Computed properties of GdSi2 (I41/amd)

This crystal was derived from DySi2 (I41/amd) by replacing Dy by Gd.

Method
VASP relaxed the cell in PBEsol, with PBE PAW potentials (Si, Gd), a 500 eV cutoff, Gaussian smearing of 0.1 eV. A copy was also relaxed with the machine-learned potential SevenNet-0.

Computing times, on virtual CPUs of a shared server
Method | k-points | One run
PBEsol (VASP) | 9×9×9 | 4.7 min on 16 CPUs
r2SCAN (VASP) | 9×9×9 | 17 min on 8 CPUs
SevenNet-0 | n/a | under 1 s on 1 CPU
One run is the wall time to compute the 6-atom cell from scratch, at fixed geometry with those k-points, plus any analysis of its bands, orbitals and charges, which differs between methods.

The density of states is a broadened average over interpolated bands, and can be 20% or more from the value at the Fermi level itself. PBEsol: Without U the 4f levels lie too near the Fermi level. The spins were started parallel, and another order may lie lower.

Properties
Method | Formation energy (eV/atom) | Spin moment per atom (μB) | Volume per atom (Å³) | Density of states within 0.4 eV of E_F (states/eV per atom)
PBEsol | −0.675 | 2.26 | 18.85 | 0.62
SevenNet-0 | −0.613 | n/a | 19.56 | n/a

It has no band gap in PBEsol, and the states at the Fermi level are mainly Gd f and Si p.

Experiment
The measured lattice constant a is 4.0438 Å (quoted by Nentwich et al., 2020), while PBEsol gives 3.990 Å. The measured lattice constant c is 13.802 Å (quoted by Nentwich et al., 2020), while PBEsol gives 14.211 Å. The measured volume per atom is 18.81 Å³ (quoted by Nentwich et al., 2020), while PBEsol gives 18.85 Å³.

Stability
At 0 K, SevenNet-0 finds it unstable, with imaginary vibration at the zone centre (down to 65i cm⁻¹).

Structure
The crystal is tetragonal (I41/amd). Its primitive cell in JSON:
{"lattice_angstrom": [[-3.9898, 0.0, 0.0], [0.0, 3.9898, 0.0], [1.9949, -1.9949, -7.1056]], "species": ["Si", "Si", "Si", "Si", "Gd", "Gd"], "fractional": [[0.3327, 0.8327, 0.6653], [0.4173, 0.4173, 0.8347], [0.1673, 0.6673, 0.3347], [0.5827, 0.5827, 0.1653], [0.75, 0.25, 0.5], [0.0, 0.0, 0.0]]}